Relaxed structures: CsLiH4SO5

One point defect at a time was put into CsLiH4SO5: H vacancy (site 2 of 3); O vacancy (site 1 of 4); O vacancy (site 3 of 4). The perfect cell has 24 atoms. Its lattice was held, and the atoms relaxed.

A neutral H vacancy (site 2 of 3) in CsLiH4SO5 (Cm), 24-atom cell, spin-polarized, relaxed in PBE (VASP):
23
Lattice="-2.8744 -6.0709 0.0011 2.8744 -4.601 4.5622 -5.7489 1.4699 4.5611" pbc="T T T"
O -1.648 -3.224 0.6
S -2.874 -2.597 1.225
Li 0.053 -3.407 1.804
H -2.867 0.218 2.191
O -5.751 -5.014 2.711
O -0.057 -4.93 2.885
O -0.056 -1.704 2.899
H -2.115 -7.73 3.448
H -4.956 -1.76 3.648
H -0.775 -1.687 3.591
H -5.749 -5.294 3.68
Cs -2.719 -4.629 4.498
O -4.501 -7.771 5.142
O -1.244 -7.815 5.178
O -4.099 -1.734 5.154
O -5.763 -5.65 5.272
O 0.002 -5.712 5.584
S -5.746 -7.094 5.785
Li -2.922 -7.951 6.309
H -5.794 -4.302 6.945
O -2.812 -6.394 7.526
H -3.623 -6.354 8.085
Cs -3.047 -3.24 8.97

A neutral O vacancy (site 1 of 4) in CsLiH4SO5 (Cm), 24-atom cell, relaxed in PBE (VASP):
23
Lattice="-2.8744 -6.0709 0.0011 2.8744 -4.601 4.5622 -5.7489 1.4699 4.5611" pbc="T T T"
O -1.649 -3.239 0.661
S -2.883 -2.495 1.27
Li -0.008 -3.174 1.629
O -5.65 -5.144 2.534
H -0.046 -5.153 2.871
O 0 -1.893 3.039
H -5.726 -5.49 3.47
H -2.093 -7.853 3.653
H -4.985 -1.822 3.651
H -0.773 -1.821 3.667
Cs -2.867 -4.698 4.601
O -5.831 -5.758 5.107
O -4.514 -7.843 5.189
O -1.242 -7.757 5.165
O -4.107 -1.865 5.249
O 0.057 -5.666 5.279
S -5.754 -7.128 5.788
Li -2.864 -7.989 6.306
H 0.076 -4.467 6.486
H -5.811 -3.922 6.715
O -2.88 -6.441 7.582
H -3.66 -6.38 8.198
Cs -2.901 -3.091 9.049

A neutral O vacancy (site 3 of 4) in CsLiH4SO5 (Cm), 24-atom cell, relaxed in PBE (VASP):
23
Lattice="-2.8744 -6.0709 0.0011 2.8744 -4.601 4.5622 -5.7489 1.4699 4.5611" pbc="T T T"
O -1.6 -3.128 0.633
S -2.815 -2.419 1.307
Li -0.022 -3.597 1.585
O -0.131 -5.185 2.624
O -5.637 -5.067 2.638
H -2.509 -7.97 3.01
H -0.389 -1.917 3.045
H -0.04 -5.461 3.582
H -5.723 -5.413 3.569
H -4.956 -1.694 3.632
Cs -2.865 -4.652 4.616
O -4.135 -1.771 5.233
O -4.552 -7.756 5.308
O -1.183 -7.677 5.269
O -5.857 -5.662 5.303
O 0.092 -5.573 5.288
S -5.804 -7.104 5.89
Li -2.848 -7.899 6.297
H -5.859 -4.532 6.606
H 0.09 -4.382 6.583
O -2.85 -6.322 7.562
H -3.625 -6.248 8.183
Cs -5.768 -9.035 8.981
